Relaxed structures: La2Pd3AuSb4

In La2Pd3AuSb4, one Sb atom in 12 (site 2 of 3) was replaced by Si, As or Pb. All runs used one cell of 30 atoms, in which the atoms and the lattice relaxed.

La2Pd3AuSb4 (C222), relaxed in SG4 (VASP) (doubtful: the k-mesh, or the interpolation on it, may be too coarse):
{"group": "C222", "cell": {"a": 6.56, "b": 6.578, "c": 10.475}, "sites": [["Au", "2b", 0, 0.5, 0], ["La", "4k", 0.25, 0.25, 0.7537], ["Pd", "2a", 0, 0, 0], ["Pd", "4k", 0.25, 0.25, 0.3774], ["Sb", "2c", 0, 0.5, 0.5], ["Sb", "2d", 0, 0, 0.5], ["Sb", "4k", 0.25, 0.25, 0.1328]]}

La2Pd3AuSb4 (C222), relaxed in HSE06 (our DFT code) (doubtful: the k-mesh, or the interpolation on it, may be too coarse):
{"group": "C222", "cell": {"a": 6.583, "b": 6.606, "c": 10.659}, "sites": [["Au", "2b", 0, 0.5, 0], ["La", "4k", 0.25, 0.25, 0.7547], ["Pd", "2a", 0, 0, 0], ["Pd", "4k", 0.25, 0.25, 0.3763], ["Sb", "2c", 0, 0.5, 0.5], ["Sb", "2d", 0, 0, 0.5], ["Sb", "4k", 0.25, 0.25, 0.1336]]}

Si substituting for Sb (site 2 of 3) in La2Pd3AuSb4 (C222), 1 in 12, relaxed in r2SCAN (our DFT code):
{"group": "C222", "cell": {"a": 6.639, "b": 19.937, "c": 10.438}, "sites": [["Au", "2b", 0, 0.5, 0], ["Au", "4g", 0, 0.1644, 0], ["La", "4k", 0.25, 0.25, 0.246], ["La", "8l", 0.2453, 0.0821, 0.7499], ["Pd", "2a", 0, 0, 0], ["Pd", "4g", 0, 0.3352, 0], ["Pd", "4k", 0.25, 0.25, 0.6201], ["Pd", "8l", 0.2281, 0.0761, 0.3881], ["Sb", "2c", 0, 0.5, 0.5], ["Sb", "4h", 0, 0.167, 0.5], ["Sb", "4h", 0, 0.3371, 0.5], ["Sb", "4k", 0.25, 0.25, 0.8691], ["Sb", "8l", 0.2497, 0.0825, 0.138], ["Si", "2d", 0, 0, 0.5]]}

Si substituting for Sb (site 2 of 3) in La2Pd3AuSb4 (C222), 1 in 12, relaxed in PBEsol (our DFT code):
{"group": "C222", "cell": {"a": 6.567, "b": 19.709, "c": 10.358}, "sites": [["Au", "2b", 0, 0.5, 0], ["Au", "4g", 0, 0.1643, 0], ["La", "4k", 0.25, 0.25, 0.2467], ["La", "8l", 0.2454, 0.0821, 0.7491], ["Pd", "2a", 0, 0, 0], ["Pd", "4g", 0, 0.3352, 0], ["Pd", "4k", 0.25, 0.25, 0.6215], ["Pd", "8l", 0.2298, 0.0767, 0.3867], ["Sb", "2c", 0, 0.5, 0.5], ["Sb", "4h", 0, 0.167, 0.5], ["Sb", "4h", 0, 0.3367, 0.5], ["Sb", "4k", 0.25, 0.25, 0.8696], ["Sb", "8l", 0.25, 0.4175, 0.1378], ["Si", "2d", 0, 0, 0.5]]}

Si substituting for Sb (site 2 of 3) in La2Pd3AuSb4 (C222), 1 in 12, relaxed in SG4 (VASP):
{"group": "C222", "cell": {"a": 6.538, "b": 19.61, "c": 10.391}, "sites": [["Au", "2b", 0, 0.5, 0], ["Au", "4g", 0, 0.1645, 0], ["La", "4k", 0.25, 0.25, 0.2472], ["La", "8l", 0.2459, 0.0822, 0.7489], ["Pd", "2a", 0, 0, 0], ["Pd", "4g", 0, 0.3351, 0], ["Pd", "4k", 0.25, 0.25, 0.6223], ["Pd", "8l", 0.2307, 0.0768, 0.3856], ["Sb", "2c", 0, 0.5, 0.5], ["Sb", "4h", 0, 0.1668, 0.5], ["Sb", "4h", 0, 0.3366, 0.5], ["Sb", "4k", 0.25, 0.25, 0.8691], ["Sb", "8l", 0.2499, 0.4174, 0.1379], ["Si", "2d", 0, 0, 0.5]]}

Si substituting for Sb (site 2 of 3) in La2Pd3AuSb4 (C222), 1 in 12, relaxed in HSE06 (our DFT code):
{"group": "C222", "cell": {"a": 6.582, "b": 19.749, "c": 10.512}, "sites": [["Au", "2b", 0, 0.5, 0], ["Au", "4g", 0, 0.1647, 0], ["La", "4k", 0.25, 0.25, 0.2466], ["La", "8l", 0.246, 0.0824, 0.7493], ["Pd", "2a", 0, 0, 0], ["Pd", "4g", 0, 0.3349, 0], ["Pd", "4k", 0.25, 0.25, 0.6219], ["Pd", "8l", 0.2286, 0.076, 0.3866], ["Sb", "2c", 0, 0.5, 0.5], ["Sb", "4h", 0, 0.1668, 0.5], ["Sb", "4h", 0, 0.337, 0.5], ["Sb", "4k", 0.25, 0.25, 0.8684], ["Sb", "8l", 0.2495, 0.0826, 0.1384], ["Si", "2d", 0, 0, 0.5]]}

As substituting for Sb (site 2 of 3) in La2Pd3AuSb4 (C222), 1 in 12, relaxed in r2SCAN (our DFT code) (doubtful: the k-mesh, or the interpolation on it, may be too coarse):
{"group": "C222", "cell": {"a": 6.665, "b": 20.112, "c": 10.373}, "sites": [["As", "2d", 0, 0, 0.5], ["Au", "2b", 0, 0.5, 0], ["Au", "4g", 0, 0.1647, 0], ["La", "4k", 0.25, 0.25, 0.2453], ["La", "8l", 0.2456, 0.082, 0.7495], ["Pd", "2a", 0, 0, 0], ["Pd", "4g", 0, 0.3346, 0], ["Pd", "4k", 0.25, 0.25, 0.6191], ["Pd", "8l", 0.2396, 0.0801, 0.386], ["Sb", "2c", 0, 0.5, 0.5], ["Sb", "4h", 0, 0.1672, 0.5], ["Sb", "4h", 0, 0.335, 0.5], ["Sb", "4k", 0.25, 0.25, 0.8693], ["Sb", "8l", 0.2492, 0.4172, 0.1355]]}

As substituting for Sb (site 2 of 3) in La2Pd3AuSb4 (C222), 1 in 12, relaxed in PBEsol (our DFT code) (doubtful: the k-mesh, or the interpolation on it, may be too coarse):
{"group": "C222", "cell": {"a": 6.584, "b": 19.833, "c": 10.331}, "sites": [["As", "2d", 0, 0, 0.5], ["Au", "2b", 0, 0.5, 0], ["Au", "4g", 0, 0.1649, 0], ["La", "4k", 0.25, 0.25, 0.2464], ["La", "8l", 0.2461, 0.0821, 0.7492], ["Pd", "2a", 0, 0, 0], ["Pd", "4g", 0, 0.3345, 0], ["Pd", "4k", 0.25, 0.25, 0.6207], ["Pd", "8l", 0.2396, 0.08, 0.3841], ["Sb", "2c", 0, 0.5, 0.5], ["Sb", "4h", 0, 0.167, 0.5], ["Sb", "4h", 0, 0.335, 0.5], ["Sb", "4k", 0.25, 0.25, 0.8692], ["Sb", "8l", 0.2492, 0.4171, 0.1354]]}

As substituting for Sb (site 2 of 3) in La2Pd3AuSb4 (C222), 1 in 12, relaxed in SG4 (VASP) (doubtful: the k-mesh, or the interpolation on it, may be too coarse):
{"group": "C222", "cell": {"a": 6.553, "b": 19.725, "c": 10.375}, "sites": [["As", "2d", 0, 0, 0.5], ["Au", "2b", 0, 0.5, 0], ["Au", "4g", 0, 0.1651, 0], ["La", "4k", 0.25, 0.25, 0.2471], ["La", "8l", 0.2465, 0.0822, 0.7488], ["Pd", "2a", 0, 0, 0], ["Pd", "4g", 0, 0.3344, 0], ["Pd", "4k", 0.25, 0.25, 0.6217], ["Pd", "8l", 0.2402, 0.0801, 0.3829], ["Sb", "2c", 0, 0.5, 0.5], ["Sb", "4h", 0, 0.1669, 0.5], ["Sb", "4h", 0, 0.3349, 0.5], ["Sb", "4k", 0.25, 0.25, 0.8687], ["Sb", "8l", 0.2492, 0.4171, 0.1356]]}

As substituting for Sb (site 2 of 3) in La2Pd3AuSb4 (C222), 1 in 12, relaxed in HSE06 (our DFT code) (doubtful: the k-mesh, or the interpolation on it, may be too coarse):
{"group": "C222", "cell": {"a": 6.591, "b": 19.869, "c": 10.5}, "sites": [["As", "2d", 0, 0, 0.5], ["Au", "2b", 0, 0.5, 0], ["Au", "4g", 0, 0.1653, 0], ["La", "4k", 0.25, 0.25, 0.2464], ["La", "8l", 0.2465, 0.0822, 0.749], ["Pd", "2a", 0, 0, 0], ["Pd", "4g", 0, 0.3344, 0], ["Pd", "4k", 0.25, 0.25, 0.6214], ["Pd", "8l", 0.2403, 0.0801, 0.3829], ["Sb", "2c", 0, 0.5, 0.5], ["Sb", "4h", 0, 0.1668, 0.5], ["Sb", "4h", 0, 0.3348, 0.5], ["Sb", "4k", 0.25, 0.25, 0.8679], ["Sb", "8l", 0.2496, 0.4171, 0.136]]}

Pb substituting for Sb (site 2 of 3) in La2Pd3AuSb4 (C222), 1 in 12, relaxed in r2SCAN (our DFT code):
{"group": "C222", "cell": {"a": 6.652, "b": 19.944, "c": 10.638}, "sites": [["Au", "2b", 0, 0.5, 0], ["Au", "4g", 0, 0.1683, 0], ["La", "4k", 0.25, 0.25, 0.2453], ["La", "8l", 0.248, 0.4162, 0.7575], ["Pb", "2d", 0, 0, 0.5], ["Pd", "2a", 0, 0, 0], ["Pd", "4g", 0, 0.3323, 0], ["Pd", "4k", 0.25, 0.25, 0.6199], ["Pd", "8l", 0.2398, 0.4143, 0.3738], ["Sb", "2c", 0, 0.5, 0.5], ["Sb", "4h", 0, 0.1647, 0.5], ["Sb", "4h", 0, 0.3324, 0.5], ["Sb", "4k", 0.25, 0.25, 0.8642], ["Sb", "8l", 0.2492, 0.0837, 0.1316]]}

Pb substituting for Sb (site 2 of 3) in La2Pd3AuSb4 (C222), 1 in 12, relaxed in PBEsol (our DFT code):
{"group": "C222", "cell": {"a": 6.573, "b": 19.691, "c": 10.579}, "sites": [["Au", "2b", 0, 0.5, 0], ["Au", "4g", 0, 0.1681, 0], ["La", "4k", 0.25, 0.25, 0.2455], ["La", "8l", 0.2484, 0.4163, 0.7566], ["Pb", "2d", 0, 0, 0.5], ["Pd", "2a", 0, 0, 0], ["Pd", "4g", 0, 0.3323, 0], ["Pd", "4k", 0.25, 0.25, 0.6219], ["Pd", "8l", 0.2404, 0.4144, 0.3727], ["Sb", "2c", 0, 0.5, 0.5], ["Sb", "4h", 0, 0.1649, 0.5], ["Sb", "4h", 0, 0.3324, 0.5], ["Sb", "4k", 0.25, 0.25, 0.8647], ["Sb", "8l", 0.2493, 0.0837, 0.1315]]}

Pb substituting for Sb (site 2 of 3) in La2Pd3AuSb4 (C222), 1 in 12, relaxed in SG4 (VASP):
{"group": "C222", "cell": {"a": 6.543, "b": 19.599, "c": 10.611}, "sites": [["Au", "2b", 0, 0.5, 0], ["Au", "4g", 0, 0.1681, 0], ["La", "4k", 0.25, 0.25, 0.246], ["La", "8l", 0.2487, 0.4163, 0.7562], ["Pb", "2d", 0, 0, 0.5], ["Pd", "2a", 0, 0, 0], ["Pd", "4g", 0, 0.3323, 0], ["Pd", "4k", 0.25, 0.25, 0.6227], ["Pd", "8l", 0.2404, 0.4144, 0.3718], ["Sb", "2c", 0, 0.5, 0.5], ["Sb", "4h", 0, 0.165, 0.5], ["Sb", "4h", 0, 0.3325, 0.5], ["Sb", "4k", 0.25, 0.25, 0.8645], ["Sb", "8l", 0.2493, 0.0837, 0.1316]]}

Pb substituting for Sb (site 2 of 3) in La2Pd3AuSb4 (C222), 1 in 12, relaxed in HSE06 (our DFT code):
{"group": "C222", "cell": {"a": 6.554, "b": 19.613, "c": 10.86}, "sites": [["Au", "2b", 0, 0.5, 0], ["Au", "4g", 0, 0.1676, 0], ["La", "4k", 0.25, 0.25, 0.2429], ["La", "8l", 0.2483, 0.4162, 0.7586], ["Pb", "2d", 0, 0, 0.5], ["Pd", "2a", 0, 0, 0], ["Pd", "4g", 0, 0.3329, 0], ["Pd", "4k", 0.25, 0.25, 0.6255], ["Pd", "8l", 0.2396, 0.4138, 0.3696], ["Sb", "2c", 0, 0.5, 0.5], ["Sb", "4h", 0, 0.1653, 0.5], ["Sb", "4h", 0, 0.3323, 0.5], ["Sb", "4k", 0.25, 0.25, 0.8645], ["Sb", "8l", 0.249, 0.0834, 0.1328]]}
